Relaxed structures: WMo3C4

Biaxial strain was applied to WMo3C4 in the (0001) plane. Positive strain is tensile. The atoms and the rest of the lattice relaxed, so that the only stress is the imposed one.

WMo3C4 (P63/mmc), relaxed in LDA (SIESTA):
{"group": "P6_3/mmc", "cell": {"a": 5.761, "c": 5.668}, "sites": [["C", "2c", "1/3", "2/3", 0.25], ["C", "6h", 0.166, 0.332, 0.75], ["Mo", "6g", 0, 0.5, 0], ["W", "2a", 0, 0, 0]]}

WMo3C4 (P63/mmc), -2.4% biaxial strain in the (0001) plane, relaxed in r2SCAN (VASP):
{"group": "P6_3/mmc", "cell": {"a": 5.693, "c": 5.779}, "sites": [["C", "2c", "1/3", "2/3", 0.25], ["C", "6h", 0.166, 0.332, 0.75], ["Mo", "6g", 0, 0.5, 0], ["W", "2a", 0, 0, 0]]}

WMo3C4 (P63/mmc), -2.4% biaxial strain in the (0001) plane, relaxed in PBEsol (VASP):
{"group": "P6_3/mmc", "cell": {"a": 5.644, "c": 5.767}, "sites": [["C", "2c", "1/3", "2/3", 0.25], ["C", "6h", 0.1664, 0.3328, 0.75], ["Mo", "6g", 0, 0.5, 0], ["W", "2a", 0, 0, 0]]}

WMo3C4 (P63/mmc), -2.4% biaxial strain in the (0001) plane, relaxed in LDA (SIESTA):
{"group": "P6_3/mmc", "cell": {"a": 5.622, "c": 5.744}, "sites": [["C", "2c", "1/3", "2/3", 0.25], ["C", "6h", 0.1662, 0.3323, 0.75], ["Mo", "6g", 0, 0.5, 0], ["W", "2a", 0, 0, 0]]}

WMo3C4 (P63/mmc), -1.2% biaxial strain in the (0001) plane, relaxed in r2SCAN (VASP):
{"group": "P6_3/mmc", "cell": {"a": 5.763, "c": 5.741}, "sites": [["C", "2c", "1/3", "2/3", 0.25], ["C", "6h", 0.1659, 0.3318, 0.75], ["Mo", "6g", 0, 0.5, 0], ["W", "2a", 0, 0, 0]]}

WMo3C4 (P63/mmc), -1.2% biaxial strain in the (0001) plane, relaxed in PBEsol (VASP):
{"group": "P6_3/mmc", "cell": {"a": 5.713, "c": 5.73}, "sites": [["C", "2c", "1/3", "2/3", 0.25], ["C", "6h", 0.1663, 0.3326, 0.75], ["Mo", "6g", 0, 0.5, 0], ["W", "2a", 0, 0, 0]]}

WMo3C4 (P63/mmc), -1.2% biaxial strain in the (0001) plane, relaxed in LDA (SIESTA):
{"group": "P6_3/mmc", "cell": {"a": 5.691, "c": 5.706}, "sites": [["C", "2c", "1/3", "2/3", 0.25], ["C", "6h", 0.1661, 0.3322, 0.75], ["Mo", "6g", 0, 0.5, 0], ["W", "2a", 0, 0, 0]]}

WMo3C4 (P63/mmc), +1.2% biaxial strain in the (0001) plane, relaxed in r2SCAN (VASP):
{"group": "P6_3/mmc", "cell": {"a": 5.903, "c": 5.667}, "sites": [["C", "2c", "1/3", "2/3", 0.25], ["C", "6h", 0.1657, 0.3314, 0.75], ["Mo", "6g", 0, 0.5, 0], ["W", "2a", 0, 0, 0]]}

WMo3C4 (P63/mmc), +1.2% biaxial strain in the (0001) plane, relaxed in PBEsol (VASP):
{"group": "P6_3/mmc", "cell": {"a": 5.852, "c": 5.654}, "sites": [["C", "2c", "1/3", "2/3", 0.25], ["C", "6h", 0.1661, 0.3322, 0.75], ["Mo", "6g", 0, 0.5, 0], ["W", "2a", 0, 0, 0]]}

WMo3C4 (P63/mmc), +1.2% biaxial strain in the (0001) plane, relaxed in LDA (SIESTA):
{"group": "P6_3/mmc", "cell": {"a": 5.829, "c": 5.631}, "sites": [["C", "2c", "1/3", "2/3", 0.25], ["C", "6h", 0.1659, 0.3318, 0.75], ["Mo", "6g", 0, 0.5, 0], ["W", "2a", 0, 0, 0]]}

WMo3C4 (P63/mmc), +2.4% biaxial strain in the (0001) plane, relaxed in r2SCAN (VASP):
{"group": "P6_3/mmc", "cell": {"a": 5.973, "c": 5.632}, "sites": [["C", "2c", "1/3", "2/3", 0.25], ["C", "6h", 0.1656, 0.3311, 0.75], ["Mo", "6g", 0, 0.5, 0], ["W", "2a", 0, 0, 0]]}

WMo3C4 (P63/mmc), +2.4% biaxial strain in the (0001) plane, relaxed in PBEsol (VASP):
{"group": "P6_3/mmc", "cell": {"a": 5.921, "c": 5.619}, "sites": [["C", "2c", "1/3", "2/3", 0.25], ["C", "6h", 0.166, 0.332, 0.75], ["Mo", "6g", 0, 0.5, 0], ["W", "2a", 0, 0, 0]]}

WMo3C4 (P63/mmc), +2.4% biaxial strain in the (0001) plane, relaxed in LDA (SIESTA):
{"group": "P6_3/mmc", "cell": {"a": 5.899, "c": 5.595}, "sites": [["C", "2c", "1/3", "2/3", 0.25], ["C", "6h", 0.1658, 0.3316, 0.75], ["Mo", "6g", 0, 0.5, 0], ["W", "2a", 0, 0, 0]]}

WMo3C4 (P63/mmc), +2.4% biaxial strain in the (0001) plane, other dimensions held, relaxed in r2SCAN (VASP):
{"group": "P6_3/mmc", "cell": {"a": 5.973, "c": 5.702}, "sites": [["C", "2c", "1/3", "2/3", 0.25], ["C", "6h", 0.1655, 0.331, 0.75], ["Mo", "6g", 0, 0.5, 0], ["W", "2a", 0, 0, 0]]}

WMo3C4 (P63/mmc), +2.4% biaxial strain in the (0001) plane, other dimensions held, relaxed in PBEsol (VASP):
{"group": "P6_3/mmc", "cell": {"a": 5.921, "c": 5.692}, "sites": [["C", "2c", "1/3", "2/3", 0.25], ["C", "6h", 0.1659, 0.3318, 0.75], ["Mo", "6g", 0, 0.5, 0], ["W", "2a", 0, 0, 0]]}

WMo3C4 (P63/mmc), +2.4% biaxial strain in the (0001) plane, other dimensions held, relaxed in LDA (SIESTA):
{"group": "P6_3/mmc", "cell": {"a": 5.899, "c": 5.668}, "sites": [["C", "2c", "1/3", "2/3", 0.25], ["C", "6h", 0.1657, 0.3314, 0.75], ["Mo", "6g", 0, 0.5, 0], ["W", "2a", 0, 0, 0]]}
